Relaxed structures: Mg2SiO4

One point defect at a time was put into Mg2SiO4: O vacancy; Mg vacancy; Si vacancy. The perfect cell has 56 atoms. Its lattice was held, and the atoms relaxed.

A neutral O vacancy in Mg2SiO4 (Fd-3m), 56-atom cell, relaxed in PBE:
{"group": "R3m", "cell": {"a": 11.525, "c": 14.115}, "sites": [["Mg", "3a", 0, 0, 0.8754], ["Mg", "9b", 0.0835, 0.1669, 0.0418], ["Mg", "9b", 0.1675, 0.335, 0.2076], ["Mg", "9b", 0.1689, 0.0845, 0.7106], ["Mg", "18c", 0.0848, 0.4178, 0.0413], ["O", "3a", 0, 0, 0.1303], ["O", "9b", 0.0006, 0.5003, 0.6185], ["O", "9b", 0.0006, 0.5003, 0.1314], ["O", "9b", 0.0796, 0.1592, 0.2884], ["O", "9b", 0.0869, 0.1739, 0.7935], ["O", "9b", 0.1599, 0.0799, 0.4587], ["O", "9b", 0.1755, 0.0878, 0.9563], ["O", "18c", 0.0074, 0.2519, 0.6237], ["O", "18c", 0.0869, 0.4121, 0.7933], ["Si", "3a", 0, 0, 0.2496], ["Si", "3a", 0, 0, 0.5058], ["Si", "9b", 0.0013, 0.5006, 0.2503], ["Si", "9b", 0.1668, 0.3335, 0.8329]]}

A neutral Mg vacancy in Mg2SiO4 (Fd-3m), 56-atom cell, spin-polarized, relaxed in PBE:
{"group": "R-3m", "cell": {"a": 11.525, "c": 14.115}, "sites": [["Mg", "9e", 0, 0.5, 0], ["Mg", "18g", 0, 0.2491, 0.5], ["Mg", "18h", 0.0823, 0.1646, 0.1564], ["O", "6c", 0, 0, 0.2529], ["O", "18h", 0.0042, 0.5021, 0.2571], ["O", "18h", 0.0791, 0.1582, 0.4138], ["O", "18h", 0.0927, 0.1853, 0.9174], ["O", "36i", 0.0049, 0.2498, 0.7495], ["Si", "6c", 0, 0, 0.3724], ["Si", "18h", 0.0076, 0.5038, 0.3758]]}

A neutral Si vacancy in Mg2SiO4 (Fd-3m), 56-atom cell, spin-polarized, relaxed in PBE:
{"group": "P-43m", "cell": {"a": 8.149}, "sites": [["Mg", "4e", 0.3751, 0.3751, 0.6249], ["Mg", "12i", 0.1262, 0.1262, 0.6197], ["O", "4e", 0.1432, 0.1432, 0.8568], ["O", "4e", 0.3679, 0.3679, 0.3679], ["O", "12i", 0.1207, 0.3832, 0.6168], ["O", "12i", 0.1304, 0.1304, 0.3686], ["Si", "3c", 0, 0.5, 0.5], ["Si", "4e", 0.2482, 0.2482, 0.2482]]}
